Relaxed structures: MgRuP2

In MgRuP2, every P atom was replaced by As or Sb. Each began in the structure of MgRuP2, and the atoms and the lattice relaxed within its symmetry.

MgRuP2 (R3m), unstable to distortion according to a learned potential, relaxed in PBE (VASP):
{"group": "R3m", "cell": {"a": 3.824, "c": 19.713}, "sites": [["Mg", "3a", 0, 0, 0.4941], ["P", "3a", 0, 0, 0.3625], ["P", "3a", 0, 0, 0.8899], ["Ru", "3a", 0, 0, 0.0035]]}

MgRuAs2 (R3m), held on the lattice of MgRuP2, relaxed in PBE (VASP):
{"group": "R3m", "cell": {"a": 3.824, "c": 19.715}, "sites": [["As", "3a", 0, 0, 0.1134], ["As", "3a", 0, 0, 0.6334], ["Mg", "3a", 0, 0, 0.5063], ["Ru", "3a", 0, 0, 0.9968]]}
